YTiCu2Pd4 (Pmm2)

This crystal was derived from YTiAu6 (Pmm2) by replacing Au by Pd, then replacing 33.3% of the Pd by Cu in an ordered pattern.

How was it computed?
Our DFT code relaxed the cell in r2SCAN, with our DFT code's soft PAW datasets, plane waves to 500 eV, Gaussian smearing of 0.1 eV. A copy was also relaxed with the hybrid HSE06 (our DFT code) and PBEsol (our DFT code).

Computing times, on virtual CPUs of a shared AMD EPYC server
Method | k-points | One run
r2SCAN (our DFT code) | 9×7×8 | 2.4 min on 1 CPU
PBEsol (our DFT code) | 9×7×8 | 1.7 min on 1 CPU
MS-PBEl (VASP) | 9×7×8 | not given
r2SCAN (our DFT code, second run) | 9×7×8 | 84 s on 1 CPU
HSE06 (our DFT code) | 7×6×7 | 1.8 min on 6 CPUs
HSE12s (our DFT code) | 7×6×7 | 2 min on 6 CPUs
One run is the wall time to compute the 8-atom cell from scratch, at fixed geometry with those k-points, plus any analysis of its bands, orbitals and charges, which differs between methods.

HSE06 tends to make a metal's bands too wide and its moments too large, so a GGA is often nearer to measurement. The density of states is a broadened average over interpolated bands, and can be 20% or more from the value at the Fermi level itself.

What does the calculation predict?
Property | r2SCAN | HSE06 | PBEsol
Formation energy (eV/atom) | −0.542 | −0.645 | −0.533
Volume per atom (Å³) | 15.53 | 15.66 | 15.16
Density of states within 0.4 eV of E_F (states/eV per atom) | 0.53 | 0.42 | 0.55

It has no band gap in r2SCAN. It has none in HSE06 or HSE12s either.

What is known of its stability?
At 0 K, the machine-learned potential SevenNet-l3i5 finds it unstable, with imaginary vibration in a supercell of 64 atoms (down to 43i cm⁻¹). Its r2SCAN energy of mixing from YTiPd6 and YTiCu6 in the Pmm2 structure is −39 meV/atom.

Where are the atoms?
data_YTiCu2Pd4
_symmetry_space_group_name_H-M 'Pmm2'
_symmetry_Int_Tables_number 25
_cell_length_a 4.505
_cell_length_b 5.701
_cell_length_c 4.838
_cell_angle_alpha 90
_cell_angle_beta 90
_cell_angle_gamma 90
loop_
_atom_site_label
_atom_site_fract_x
_atom_site_fract_y
_atom_site_fract_z
Ti1 0.5 0.5 0.3234
Y1 0 0 0.9958
Cu1 0 0.5 0.9846
Cu2 0.5 0 0.3872
Pd1 0 0.2618 0.4804
Pd2 0.5 0.2659 0.838